MgHgZnSe3 (Pmm2)

MgHgZnSe3 was built from MgHgZnTe3 (Pmm2; itself made from ZnTe by substitution) by replacing Te by Se.

Method
The geometry is from r2SCAN (our DFT code, 500 eV cutoff) under symmetry constraints. Single-point runs followed with the hybrid HSE06 (VASP).

Computing times, on virtual CPUs of a shared AMD EPYC server
Method | k-points | One run
r2SCAN (our DFT code) | 7×7×2 | 1.9 min on 2 CPUs
TM (VASP) | 7×7×2 | not given
M06-SX (VASP) | 4×4×1 | not given
HSE06 (VASP) | 4×4×1 | not given
One run is the wall time to compute the 12-atom cell from scratch, at fixed geometry with those k-points, plus any analysis of its bands, orbitals and charges, which differs between methods. Semilocal runs correct the energies, forces and stresses of HSE06 (VASP) for a coarse k-mesh, and a single run's time leaves them out.

Spin-orbit coupling is left out of the properties listed below, though the crystal holds Hg. For the thermal conductivity, force constants were fitted to randomly displaced supercells, with k-meshes of their own, for the phonons' Boltzmann equation with three-phonon, four-phonon and isotope scattering. The crystal is perfect, ordered and at its 0 K volume, and conduction and scattering by electrons are left out. With r2SCAN or PBEsol, half of about 90 measured crystals came within a fifth and nine in ten within a factor of 2, not counting the softest and most anharmonic, for which no value is given. Heat that tunnels between modes is added, by Wigner's formula. A random alloy can conduct several times less than an ordered one, and tens of times less if its masses differ widely. A learned potential lacks long-range dipole forces, and is typically 10 to 25% from DFT. The HSE06 k-mesh is coarse, which can put its gap about 0.05 eV off.

Structure
The crystal is orthorhombic (Pmm2). Its primitive cell in POSCAR format:
MgHgZnSe3
1.0
4.1763 0 0
0 4.1829 0
0 0 17.8979
Mg Zn Se Hg
2 2 6 2
Direct
0 0 0.5048
0.5 0.5 0.6722
0 0 0.1638
0 0 0.8312
0.5 0 0.238
0 0.5 0.4223
0.5 0 0.5888
0 0.5 0.7561
0.5 0 0.9055
0 0.5 0.0899
0.5 0.5 0.3299
0.5 0.5 0.9974

Properties
Property | r2SCAN | HSE06
Band gap (eV) | 0.98 | 1.47
Formation energy (eV/atom) | −0.840 | n/a
Volume per atom (Å³) | 26.05 | n/a
Mean lattice thermal conductivity at 300 K (W/(m K)) | 1.70 | n/a

In r2SCAN the gap is direct; the valence edge is mainly Se p. Local-orbital LDA in the program CP2K disagrees on the band gap, giving 0.35 eV. OptB88-vdW in the program VASP disagrees on the band gap, giving 0.48 eV.

Stability
At 0 K, r2SCAN finds no imaginary vibration at the zone centre.